Relaxed structures: KYS2

Hydrostatic pressure was applied to KYS2. The atoms and the lattice relaxed at each pressure.

KYS2 (R-3m), relaxed in revPBE (VASP):
{"group": "R-3m", "cell": {"a": 4.088, "c": 22.421}, "sites": [["K", "3b", 0, 0, 0.5], ["S", "6c", 0, 0, 0.267], ["Y", "3a", 0, 0, 0]]}

KYS2 (R-3m), at 2 GPa, relaxed in PBEsol (Quantum ESPRESSO):
{"group": "R-3m", "cell": {"a": 3.945, "c": 21.374}, "sites": [["K", "3b", 0, 0, 0.5], ["S", "6c", 0, 0, 0.2643], ["Y", "3a", 0, 0, 0]]}

KYS2 (R-3m), at 2 GPa, relaxed in revPBE (VASP):
{"group": "R-3m", "cell": {"a": 4.034, "c": 22.003}, "sites": [["K", "3b", 0, 0, 0.5], ["S", "6c", 0, 0, 0.2657], ["Y", "3a", 0, 0, 0]]}

KYS2 (R-3m), at 2 GPa, relaxed in r2SCAN (VASP):
{"group": "R-3m", "cell": {"a": 3.996, "c": 21.601}, "sites": [["K", "3b", 0, 0, 0.5], ["S", "6c", 0, 0, 0.2646], ["Y", "3a", 0, 0, 0]]}

KYS2 (R-3m), at 2 GPa, relaxed in PBE (CP2K):
{"group": "R-3m", "cell": {"a": 4.003, "c": 21.755}, "sites": [["K", "3b", 0, 0, 0.5], ["S", "6c", 0, 0, 0.265], ["Y", "3a", 0, 0, 0]]}

KYS2 (R-3m), at 4 GPa, relaxed in PBEsol (Quantum ESPRESSO):
{"group": "R-3m", "cell": {"a": 3.905, "c": 21.1}, "sites": [["K", "3b", 0, 0, 0.5], ["S", "6c", 0, 0, 0.2633], ["Y", "3a", 0, 0, 0]]}

KYS2 (R-3m), at 4 GPa, relaxed in revPBE (VASP):
{"group": "R-3m", "cell": {"a": 3.987, "c": 21.674}, "sites": [["K", "3b", 0, 0, 0.5], ["S", "6c", 0, 0, 0.2646], ["Y", "3a", 0, 0, 0]]}

KYS2 (R-3m), at 4 GPa, relaxed in r2SCAN (VASP):
{"group": "R-3m", "cell": {"a": 3.958, "c": 21.326}, "sites": [["K", "3b", 0, 0, 0.5], ["S", "6c", 0, 0, 0.2637], ["Y", "3a", 0, 0, 0]]}

KYS2 (R-3m), at 4 GPa, relaxed in PBE (CP2K):
{"group": "R-3m", "cell": {"a": 3.96, "c": 21.454}, "sites": [["K", "3b", 0, 0, 0.5], ["S", "6c", 0, 0, 0.264], ["Y", "3a", 0, 0, 0]]}

KYS2 (R-3m), at 6 GPa, relaxed in PBEsol (Quantum ESPRESSO):
{"group": "R-3m", "cell": {"a": 3.87, "c": 20.87}, "sites": [["K", "3b", 0, 0, 0.5], ["S", "6c", 0, 0, 0.2625], ["Y", "3a", 0, 0, 0]]}

KYS2 (R-3m), at 6 GPa, relaxed in revPBE (VASP):
{"group": "R-3m", "cell": {"a": 3.947, "c": 21.398}, "sites": [["K", "3b", 0, 0, 0.5], ["S", "6c", 0, 0, 0.2638], ["Y", "3a", 0, 0, 0]]}

KYS2 (R-3m), at 6 GPa, relaxed in r2SCAN (VASP):
{"group": "R-3m", "cell": {"a": 3.922, "c": 21.079}, "sites": [["K", "3b", 0, 0, 0.5], ["S", "6c", 0, 0, 0.2629], ["Y", "3a", 0, 0, 0]]}

KYS2 (R-3m), at 6 GPa, relaxed in PBE (CP2K):
{"group": "R-3m", "cell": {"a": 3.922, "c": 21.201}, "sites": [["K", "3b", 0, 0, 0.5], ["S", "6c", 0, 0, 0.2632], ["Y", "3a", 0, 0, 0]]}
